Relaxed structures: MnFePtNi9

In MnFePtNi9, every Ni atom was replaced by Co or Pd. Each began in the structure of MnFePtNi9, and the atoms and the lattice relaxed within its symmetry.

MnFePtPd9 (P3m1), held on the lattice of MnFePtNi9, spin-polarized, relaxed in PBEsol (VASP):
{"group": "P3m1", "cell": {"a": 5.004, "c": 6.13}, "sites": [["Fe", "1c", "2/3", "1/3", 0.6648], ["Mn", "1a", 0, 0, 0.3335], ["Pd", "3d", 0.165, 0.33, 0.6625], ["Pd", "3d", 0.3337, 0.1669, 0.9995], ["Pd", "3d", 0.5019, 0.0038, 0.3383], ["Pt", "1b", "1/3", "2/3", 0.0009]]}
